Relaxed structures: NaBiSTe

In NaBiSTe, every Na atom was replaced by Rb or Ag. Each began in the structure of NaBiSTe, and the atoms and the lattice relaxed within its symmetry.

NaBiSTe (R3m), relaxed in r2SCAN (our DFT code):
{"group": "R3m", "cell": {"a": 4.255, "c": 21.621}, "sites": [["Bi", "3a", 0, 0, 0.5206], ["Na", "3a", 0, 0, 0.9977], ["S", "3a", 0, 0, 0.2592], ["Te", "3a", 0, 0, 0.7672]]}

RbBiSTe (R3m), relaxed in r2SCAN (our DFT code):
{"group": "R3m", "cell": {"a": 4.371, "c": 24.459}, "sites": [["Bi", "3a", 0, 0, 0.5196], ["Rb", "3a", 0, 0, 0.0007], ["S", "3a", 0, 0, 0.2464], ["Te", "3a", 0, 0, 0.7781]]}

AgBiSTe (R3m), unstable to distortion according to a learned potential, relaxed in r2SCAN (our DFT code):
{"group": "R3m", "cell": {"a": 4.221, "c": 20.031}, "sites": [["Ag", "3a", 0, 0, 0.9991], ["Bi", "3a", 0, 0, 0.5205], ["S", "3a", 0, 0, 0.2667], ["Te", "3a", 0, 0, 0.7585]]}

AgBiSTe (R3m), held on the lattice of NaBiSTe, relaxed in r2SCAN (our DFT code):
{"group": "R3m", "cell": {"a": 4.256, "c": 21.622}, "sites": [["Ag", "3a", 0, 0, 0.9809], ["Bi", "3a", 0, 0, 0.5222], ["S", "3a", 0, 0, 0.2712], ["Te", "3a", 0, 0, 0.7705]]}

AgBiSTe (R3m), held on the lattice of NaBiSTe, relaxed in PBEsol (our DFT code):
{"group": "R3m", "cell": {"a": 4.214, "c": 21.499}, "sites": [["Ag", "3a", 0, 0, 0.0248], ["Bi", "3a", 0, 0, 0.4766], ["S", "3a", 0, 0, 0.7251], ["Te", "3a", 0, 0, 0.2287]]}

AgBiSTe (R3m), held on the lattice of NaBiSTe, relaxed in LDA (CP2K):
{"group": "R3m", "cell": {"a": 4.197, "c": 21.097}, "sites": [["Ag", "3a", 0, 0, 0.0164], ["Bi", "3a", 0, 0, 0.4794], ["S", "3a", 0, 0, 0.725], ["Te", "3a", 0, 0, 0.2344]]}
